Computed properties of TaMn4PtC2 (Immm)

TaMn4PtC2 was derived from V5AuC2 (Immm) by replacing Au by Pt, then replacing 80% of the V by Mn in an ordered pattern, then replacing V by Ta.

PBEsol: plane-wave DFT (our DFT code), gave the structure
HSE06: hybrid DFT (our DFT code), relaxed for itself
MACE-MPA-0: machine-learned potential, relaxed for itself
r2SCAN: meta-GGA DFT (VASP), at the PBEsol geometry

Computing times, on virtual CPUs of a shared AMD EPYC server
Method | k-points | One run
PBEsol (our DFT code) | 13×13×13 | 2.7 min on 2 CPUs
r2SCAN (VASP) | 13×13×13 | not given
mBEEF (VASP) | 13×13×13 | not given
HSE06 (our DFT code) | 11×11×11 | 1.9 min on 16 CPUs
MACE-MPA-0 | n/a | under 1 s on 1 CPU
PBEsol+DMFT (w2dynamics) | 12×12×12 | not given
One run is the wall time to compute the 8-atom cell from scratch, at fixed geometry with those k-points, plus any analysis of its bands, orbitals and charges, which differs between methods. DMFT's k-points and times are for primitive cells, which can have fewer atoms, and one run covers its bands and all the iterations of its loop.

The formation energy's elemental references include diamond-cubic C and antiferromagnetic fcc Mn. HSE06 tends to make a metal's bands too wide and its moments too large, so a GGA is often nearer to measurement. The density of states is a broadened average over interpolated bands, and can be 20% or more from the value at the Fermi level itself. The spins were started parallel, and another order may lie lower.

The crystal is orthorhombic (Immm). Its primitive cell in POSCAR format:
TaMn4PtC2
1.0
-2.7185 0 0
0 5.3131 0
1.3593 -2.6566 -5.7904
C Ta Mn Pt
2 1 4 1
Direct
0.7965 0.7965 0.5929
0.2035 0.2035 0.4071
0 0 0
0.664 0.9059 0.3279
0.336 0.0941 0.6721
0.664 0.422 0.3279
0.336 0.578 0.6721
0 0.5 0

At 0 K, MACE-MPA-0 finds no imaginary vibration in a supercell of 32 atoms.

Property | Method and value
Formation energy (eV/atom) | PBEsol gives −0.253, MACE-MPA-0 gives −0.239
Spin moment per atom (μB) | PBEsol gives 0.13, HSE06 gives 1.93, r2SCAN gives 0.69
Volume per atom (Å³) | PBEsol gives 10.45, MACE-MPA-0 gives 11.04
Bulk modulus (GPa) | MACE-MPA-0 gives 198
Density of states at E_F (states/eV per atom) | PBEsol gives 0.99, HSE06 gives 0.36, r2SCAN gives 0.55

It has no band gap in PBEsol, and the states at the Fermi level are mainly Mn d. It has none in HSE06 either. Dynamical mean-field theory (PBEsol+DMFT in w2dynamics; U = 6 eV and J = 0.76 eV on Mn d) describes the paramagnet at 600 K. Such results depend on U and J. The paramagnet is a Fermi liquid. It has a mass enhancement of 1.6 and no large unscreened d moment.